Relaxed structures: Zr2CSi

In Zr2CSi, a fraction x of the Zr atoms was replaced by Hf. Every composition used one cell of 8 atoms with 4 of these sites, and the atoms and the lattice relaxed.

HfZr3C2Si2 (Pm), relaxed in PBEsol:
{"group": "Pm", "cell": {"a": 5.015, "b": 3.383, "c": 6.698, "beta": 90.0}, "sites": [["C", "1a", 0.3768, 0, 0.9605], ["C", "1a", 0.6186, 0, 0.4573], ["Hf", "1a", 0.1476, 0, 0.329], ["Si", "1b", 0.1349, 0.5, 0.0356], ["Si", "1b", 0.8667, 0.5, 0.5338], ["Zr", "1a", 0.8546, 0, 0.8287], ["Zr", "1b", 0.3775, 0.5, 0.677], ["Zr", "1b", 0.6233, 0.5, 0.1781]]}

HfZrCSi (Pmc21), relaxed in PBEsol:
{"group": "Pmc2_1", "cell": {"a": 3.374, "b": 5.001, "c": 6.677}, "sites": [["C", "2a", 0, 0.3816, 0.0418], ["Hf", "2a", 0, 0.1466, 0.6708], ["Si", "2b", 0.5, 0.1335, 0.9648], ["Zr", "2b", 0.5, 0.3767, 0.3226]]}

Hf3ZrC2Si2 (Pm), relaxed in PBEsol:
{"group": "Pm", "cell": {"a": 4.985, "b": 3.376, "c": 6.648, "beta": 90.11}, "sites": [["C", "1a", 0.3846, 0, 0.0464], ["C", "1a", 0.6125, 0, 0.5393], ["Hf", "1a", 0.1463, 0, 0.6703], ["Hf", "1a", 0.855, 0, 0.1711], ["Hf", "1b", 0.3775, 0.5, 0.322], ["Si", "1b", 0.1333, 0.5, 0.965], ["Si", "1b", 0.8681, 0.5, 0.4636], ["Zr", "1b", 0.6228, 0.5, 0.8222]]}
